Magnetic moments of CoMnNiO4 (Imma)

The starting structure is that of Co2SnO4 (Imma), with the Co on one of its sites replaced by Ni, and Sn replaced by Mn.

VASP relaxed the atoms and the lattice in PBE+U, with PBE PAW potentials (O, Mn_pv, Co, Ni_pv), a 520 eV cutoff, Gaussian smearing of 0.05 eV, U = 3.9 eV on Mn d, U = 3.32 eV on Co d, U = 6.2 eV on Ni d and 5×5×5 k-points along the computed cell's own vectors. r2SCAN was run once at that geometry, with no U, from the same starting spins. The spins are collinear and spin–orbit coupling is left out, so no moment has an orbital part. An atom's moment is the part within a sphere round it, so the atoms' moments needn't add up to the cell's. In a test, such moments on V to Ni lay typically 0.2 to 0.4 μB from measured ordered moments. In a test, a search of spin orders like the one below ended with antiparallel spins for three in four known antiferromagnets, and with parallel ones for seven in eight ferromagnets.

Computing times, on virtual CPUs of a shared server
Method | k-points | Work | Runs | Total CPU time
PBE+U (VASP) | 5×5×5 | 1 cell of 14 atoms, relaxed | 16 | 5.3 h
r2SCAN (VASP) | 5×5×5 | 1 cell of 14 atoms, fixed geometry | 1 | 47 min
A total includes any relaxation, mostly from another method's geometry, and further runs for band edges, spin states, other properties or references, whose cells and meshes can differ.

In a metal, r2SCAN tends to overstate moments. The PBE+U formation energy is against the pure elements, each relaxed by the same method but with no U on Mn, Co or Ni. It includes the fitted corrections of Wang et al. (2021) that the Materials Project uses: −0.687 eV for each O, −1.668 eV for each Mn, −1.638 eV for each Co and −2.541 eV for each Ni. In a test on known compounds, such values lay typically 0.05 eV per atom from measured enthalpies, and over 0.18 in one case of ten. It doesn't show whether the crystal is stable against other compounds.

The crystal is orthorhombic (Imma). Its 14-atom cell in extended XYZ format, in Å:
14
Lattice="-2.9403 2.9531 4.238 2.9403 -2.9531 4.238 2.9403 2.9531 -4.238" pbc="T T T"
O 1.629 1.477 -0.017
O 4.251 1.477 -0.017
O 2.94 2.874 -1.92
O 0 3.032 2.318
O 2.94 -0.079 1.92
O 0 0.079 6.158
O -1.311 1.477 4.255
O 1.311 1.477 4.255
Mn 0 0 4.238
Mn 2.94 0 0
Co 2.94 1.477 3.072
Co 0 1.477 1.167
Ni 1.47 1.477 -2.119
Ni 1.47 -1.477 2.119

Spin moments in μB, in the same order of atoms:
PBE+U: −0.09 −0.09 −0.03 −0.03 −0.03 −0.03 −0.09 −0.09 3.22 3.22 −2.68 −2.68 1.75 1.75
r2SCAN: −0.04 −0.04 0.01 0.01 0.01 0.01 −0.04 −0.04 3.08 3.08 −2.62 −2.62 1.58 1.58

Property | Method and value
Net spin moment of the 14-atom cell | PBE+U gives 4.00 μB, r2SCAN gives 4.00 μB
Formation energy | PBE+U gives −1.573 eV/atom
Volume | PBE+U gives 10.51 Å³ per atom

In PBE+U the state given has antiparallel spins that don't cancel, and no gap or one of under 0.1 eV. Its spins started with sizes of 5 μB on Mn, 0.6 μB on Co and 1 μB on Ni. The crystal was first relaxed from a start with parallel spins, and two other patterns of signs were then tried at that geometry. The lower lay 36 meV per atom of Co, Mn or Ni below the first state, so it was relaxed in its turn and is the one given. The first had parallel spins, with a net moment of 16.00 μB for this cell. An order that wasn't tried may lie lower. The relaxation kept the symmetry of the atoms and their starting spins. Any distortions of under 0.02 Å were then averaged out.